Computed properties of La2NiSiSe6 (P4/mmm)

This crystal was derived from La2NiSiS6 (P4/mmm; itself made from LaCoO3 by substitution) by replacing S by Se.

The DFT code relaxed the cell in PBEsol, with the DFT code's soft PAW datasets, plane waves to 420 eV, Gaussian smearing of 0.1 eV. A copy was also relaxed with r2SCAN.

Computing times, on virtual CPUs of a shared Intel Xeon (Granite Rapids) server
Method | k-points | One run
PBEsol | 7×7×4 | 72 s on 1 CPU
r2SCAN | 7×7×4 | 58 s on 1 CPU
HSEsol | 4×4×2 | 2.1 min on 6 CPUs
One run is the wall time to compute the 10-atom cell from scratch, at fixed geometry with those k-points, plus any analysis of its bands, orbitals and charges, which differs between methods.

A machine-learned potential finds that this structure, once disturbed, distorts and gains at least 215 meV per atom. The density of states is a broadened average over interpolated bands, and can be 20% or more from the value at the Fermi level itself. PBEsol: This metal's phonons change too much with the k-mesh or smearing to give. The properties listed below are for a state with no moment on Ni.

Property | PBEsol | r2SCAN
Formation energy (eV/atom) | −0.941 | −1.055
Volume per atom (Å³) | 21.85 | 22.65
Density of states at E_F (states/eV per atom) | 0.40 | 0.37

It has no band gap in PBEsol.

At 0 K, PBEsol finds it unstable, with imaginary vibration at the zone centre (down to 112i cm⁻¹).

The crystal is tetragonal (P4/mmm). Its primitive cell in POSCAR format:
La2NiSiSe6
1.0
4.7656 0 0
0 4.7656 0
0 0 9.6211
Si Se Ni La
1 6 1 2
Direct
0 0 0.5
0 0 0.245
0.5 0 0
0 0.5 0
0 0 0.755
0.5 0 0.5
0 0.5 0.5
0 0 0
0.5 0.5 0.23
0.5 0.5 0.77